Relaxed structures: NaLiTa2O6

In NaLiTa2O6, a fraction x of the Ta atoms was replaced by Nb. Every composition used one cell of 20 atoms with 4 of these sites, and the atoms and the lattice relaxed.

Na2Li2Ta3NbO12 (R3), relaxed in PBEsol (VASP):
{"group": "R3", "cell": {"a": 5.34, "c": 27.498}, "sites": [["Li", "3a", 0, 0, 0.3579], ["Li", "3a", 0, 0, 0.8594], ["Na", "3a", 0, 0, 0.1212], ["Na", "3a", 0, 0, 0.6195], ["Nb", "3a", 0, 0, 0.5022], ["O", "9b", 0.0622, 0.337, 0.2153], ["O", "9b", 0.0635, 0.3379, 0.7156], ["O", "9b", 0.0941, 0.7505, 0.9666], ["O", "9b", 0.0953, 0.7528, 0.4665], ["Ta", "3a", 0, 0, 0.0026], ["Ta", "3a", 0, 0, 0.2508], ["Ta", "3a", 0, 0, 0.7508]]}

Na2Li2TaNb3O12 (R3), relaxed in PBEsol (VASP):
{"group": "R3", "cell": {"a": 5.335, "c": 27.559}, "sites": [["Li", "3a", 0, 0, 0.3585], ["Li", "3a", 0, 0, 0.8574], ["Na", "3a", 0, 0, 0.1196], ["Na", "3a", 0, 0, 0.6188], ["Nb", "3a", 0, 0, 0.0016], ["Nb", "3a", 0, 0, 0.5014], ["Nb", "3a", 0, 0, 0.7496], ["O", "9b", 0.0615, 0.3375, 0.216], ["O", "9b", 0.062, 0.3369, 0.7161], ["O", "9b", 0.0944, 0.7509, 0.9673], ["O", "9b", 0.0945, 0.7514, 0.4671], ["Ta", "3a", 0, 0, 0.25]]}
